Relaxed structures: GaCoF6

A uniaxial stress strained GaCoF6 along [0001]. Positive strain is tensile. The atoms and the rest of the lattice relaxed, so that the only stress is the imposed one.

GaCoF6 (R-3), -1.5% uniaxial strain along [0001], spin-polarized, relaxed in r2SCAN (VASP):
{"group": "R-3", "cell": {"a": 4.96, "c": 13.026}, "sites": [["Co", "3b", 0, 0, 0.5], ["F", "18f", 0.0012, 0.3753, 0.7497], ["Ga", "3a", 0, 0, 0]]}

GaCoF6 (R-3), -1.5% uniaxial strain along [0001], spin-polarized, relaxed in PBEsol (VASP):
{"group": "R-3", "cell": {"a": 5.005, "c": 13.019}, "sites": [["Co", "3b", 0, 0, 0.5], ["F", "18f", 0.0008, 0.3794, 0.7496], ["Ga", "3a", 0, 0, 0]]}

GaCoF6 (R-3), -0.75% uniaxial strain along [0001], spin-polarized, relaxed in r2SCAN (VASP):
{"group": "R-3", "cell": {"a": 4.941, "c": 13.126}, "sites": [["Co", "3b", 0, 0, 0.5], ["F", "18f", 0.0011, 0.3746, 0.7497], ["Ga", "3a", 0, 0, 0]]}

GaCoF6 (R-3), -0.75% uniaxial strain along [0001], spin-polarized, relaxed in PBEsol (VASP):
{"group": "R-3", "cell": {"a": 4.984, "c": 13.118}, "sites": [["Co", "3b", 0, 0, 0.5], ["F", "18f", 0.0007, 0.3783, 0.7496], ["Ga", "3a", 0, 0, 0]]}

GaCoF6 (R-3), +0.75% uniaxial strain along [0001], spin-polarized, relaxed in r2SCAN (VASP):
{"group": "R-3", "cell": {"a": 4.904, "c": 13.324}, "sites": [["Co", "3b", 0, 0, 0.5], ["F", "18f", 0.001, 0.628, 0.7496], ["Ga", "3a", 0, 0, 0]]}

GaCoF6 (R-3), +0.75% uniaxial strain along [0001], spin-polarized, relaxed in PBEsol (VASP):
{"group": "R-3", "cell": {"a": 4.947, "c": 13.316}, "sites": [["Co", "3b", 0, 0, 0.5], ["F", "18f", 0.0006, 0.6238, 0.7496], ["Ga", "3a", 0, 0, 0]]}

GaCoF6 (R-3), +1.5% uniaxial strain along [0001], spin-polarized, relaxed in r2SCAN (VASP):
{"group": "R-3", "cell": {"a": 4.887, "c": 13.423}, "sites": [["Co", "3b", 0, 0, 0.5], ["F", "18f", 0.001, 0.6286, 0.7496], ["Ga", "3a", 0, 0, 0]]}

GaCoF6 (R-3), +1.5% uniaxial strain along [0001], spin-polarized, relaxed in PBEsol (VASP):
{"group": "R-3", "cell": {"a": 4.928, "c": 13.415}, "sites": [["Co", "3b", 0, 0, 0.5], ["F", "18f", 0.0006, 0.6246, 0.7495], ["Ga", "3a", 0, 0, 0]]}

GaCoF6 (R-3), +1.5% uniaxial strain along [0001], other dimensions held, spin-polarized, relaxed in r2SCAN (VASP):
{"group": "R-3", "cell": {"a": 4.922, "c": 13.423}, "sites": [["Co", "3b", 0, 0, 0.5], ["F", "18f", 0.001, 0.3772, 0.7496], ["Ga", "3a", 0, 0, 0]]}

GaCoF6 (R-3), +1.5% uniaxial strain along [0001], other dimensions held, spin-polarized, relaxed in PBEsol (VASP):
{"group": "R-3", "cell": {"a": 4.967, "c": 13.415}, "sites": [["Co", "3b", 0, 0, 0.5], ["F", "18f", 0.0007, 0.3815, 0.7495], ["Ga", "3a", 0, 0, 0]]}
